Relaxed structures: HgZn3S4

Hydrostatic pressure was applied to HgZn3S4. The atoms and the lattice relaxed at each pressure.

HgZn3S4 (Pm), relaxed in PBEsol (VASP):
{"group": "Pm", "cell": {"a": 6.368, "b": 3.855, "c": 6.732, "beta": 90.11}, "sites": [["Hg", "1a", 0.9924, 0, 0.1608], ["S", "1a", 0.1343, 0, 0.8136], ["S", "1a", 0.5981, 0, 0.1647], ["S", "1b", 0.1401, 0.5, 0.3556], ["S", "1b", 0.6322, 0.5, 0.6686], ["Zn", "1a", 0.5012, 0, 0.8274], ["Zn", "1b", 0.5024, 0.5, 0.3408], ["Zn", "1b", 0.9992, 0.5, 0.6685]]}

HgZn3S4 (Pm), relaxed in PBE+D3 (SIESTA):
{"group": "Pm", "cell": {"a": 6.414, "b": 3.897, "c": 6.805, "beta": 90.06}, "sites": [["Hg", "1a", 0.9937, 0, 0.1618], ["S", "1a", 0.1335, 0, 0.8146], ["S", "1a", 0.5984, 0, 0.1641], ["S", "1b", 0.139, 0.5, 0.3552], ["S", "1b", 0.6318, 0.5, 0.6681], ["Zn", "1a", 0.5013, 0, 0.8269], ["Zn", "1b", 0.0001, 0.5, 0.6689], ["Zn", "1b", 0.5022, 0.5, 0.3404]]}

HgZn3S4 (Pm), at 1.5 GPa, relaxed in PBEsol (VASP):
{"group": "Pm", "cell": {"a": 6.332, "b": 3.827, "c": 6.688, "beta": 90.14}, "sites": [["Hg", "1a", 0.9916, 0, 0.1604], ["S", "1a", 0.1348, 0, 0.8135], ["S", "1a", 0.5976, 0, 0.1646], ["S", "1b", 0.1405, 0.5, 0.3557], ["S", "1b", 0.6325, 0.5, 0.6687], ["Zn", "1a", 0.5013, 0, 0.8273], ["Zn", "1b", 0.5028, 0.5, 0.3412], ["Zn", "1b", 0.9989, 0.5, 0.6686]]}

HgZn3S4 (Pm), at 1.5 GPa, relaxed in PBE+D3 (SIESTA):
{"group": "Pm", "cell": {"a": 6.377, "b": 3.864, "c": 6.763, "beta": 90.14}, "sites": [["Hg", "1a", 0.9933, 0, 0.161], ["S", "1a", 0.134, 0, 0.8144], ["S", "1a", 0.5982, 0, 0.164], ["S", "1b", 0.1395, 0.5, 0.3557], ["S", "1b", 0.6319, 0.5, 0.6682], ["Zn", "1a", 0.5015, 0, 0.8272], ["Zn", "1b", 0.5028, 0.5, 0.3405], ["Zn", "1b", 0.9989, 0.5, 0.6689]]}

HgZn3S4 (Pm), at 3 GPa, relaxed in PBEsol (VASP):
{"group": "Pm", "cell": {"a": 6.299, "b": 3.8, "c": 6.647, "beta": 90.18}, "sites": [["Hg", "1a", 0.9906, 0, 0.1598], ["S", "1a", 0.1353, 0, 0.8133], ["S", "1a", 0.5971, 0, 0.1646], ["S", "1b", 0.1409, 0.5, 0.3558], ["S", "1b", 0.6329, 0.5, 0.669], ["Zn", "1a", 0.5014, 0, 0.8272], ["Zn", "1b", 0.5031, 0.5, 0.3417], ["Zn", "1b", 0.9987, 0.5, 0.6686]]}

HgZn3S4 (Pm), at 3 GPa, relaxed in PBE+D3 (SIESTA):
{"group": "Pm", "cell": {"a": 6.344, "b": 3.838, "c": 6.718, "beta": 90.16}, "sites": [["Hg", "1a", 0.9917, 0, 0.1618], ["S", "1a", 0.1343, 0, 0.815], ["S", "1a", 0.5973, 0, 0.1632], ["S", "1b", 0.1402, 0.5, 0.356], ["S", "1b", 0.6327, 0.5, 0.668], ["Zn", "1a", 0.501, 0, 0.8257], ["Zn", "1b", 0.5034, 0.5, 0.3407], ["Zn", "1b", 0.9993, 0.5, 0.6694]]}

HgZn3S4 (Pm), at 4.5 GPa, relaxed in PBEsol (VASP):
{"group": "Pm", "cell": {"a": 6.269, "b": 3.776, "c": 6.608, "beta": 90.23}, "sites": [["Hg", "1a", 0.9897, 0, 0.1593], ["S", "1a", 0.1359, 0, 0.8131], ["S", "1a", 0.5965, 0, 0.1646], ["S", "1b", 0.1412, 0.5, 0.3559], ["S", "1b", 0.6333, 0.5, 0.6692], ["Zn", "1a", 0.5015, 0, 0.8271], ["Zn", "1b", 0.5033, 0.5, 0.3421], ["Zn", "1b", 0.9985, 0.5, 0.6687]]}

HgZn3S4 (Pm), at 4.5 GPa, relaxed in PBE+D3 (SIESTA):
{"group": "Pm", "cell": {"a": 6.314, "b": 3.816, "c": 6.678, "beta": 90.21}, "sites": [["Hg", "1a", 0.9918, 0, 0.1608], ["S", "1a", 0.1349, 0, 0.8145], ["S", "1a", 0.5973, 0, 0.1636], ["S", "1b", 0.1401, 0.5, 0.3561], ["S", "1b", 0.6326, 0.5, 0.6684], ["Zn", "1a", 0.5011, 0, 0.8266], ["Zn", "1b", 0.5032, 0.5, 0.3405], ["Zn", "1b", 0.9989, 0.5, 0.6696]]}

HgZn3S4 (Pm), at 6 GPa, relaxed in PBEsol (VASP):
{"group": "Pm", "cell": {"a": 6.243, "b": 3.753, "c": 6.572, "beta": 90.26}, "sites": [["Hg", "1a", 0.9887, 0, 0.1589], ["S", "1a", 0.1365, 0, 0.8131], ["S", "1a", 0.596, 0, 0.1645], ["S", "1b", 0.1416, 0.5, 0.356], ["S", "1b", 0.6338, 0.5, 0.6694], ["Zn", "1a", 0.5016, 0, 0.8269], ["Zn", "1b", 0.5035, 0.5, 0.3424], ["Zn", "1b", 0.9984, 0.5, 0.6687]]}

HgZn3S4 (Pm), at 6 GPa, relaxed in PBE+D3 (SIESTA):
{"group": "Pm", "cell": {"a": 6.285, "b": 3.791, "c": 6.643, "beta": 90.26}, "sites": [["Hg", "1a", 0.9909, 0, 0.1594], ["S", "1a", 0.1357, 0, 0.8138], ["S", "1a", 0.5968, 0, 0.1643], ["S", "1b", 0.1402, 0.5, 0.3557], ["S", "1b", 0.6329, 0.5, 0.6691], ["Zn", "1a", 0.5018, 0, 0.8272], ["Zn", "1b", 0.5031, 0.5, 0.3418], ["Zn", "1b", 0.9985, 0.5, 0.6687]]}
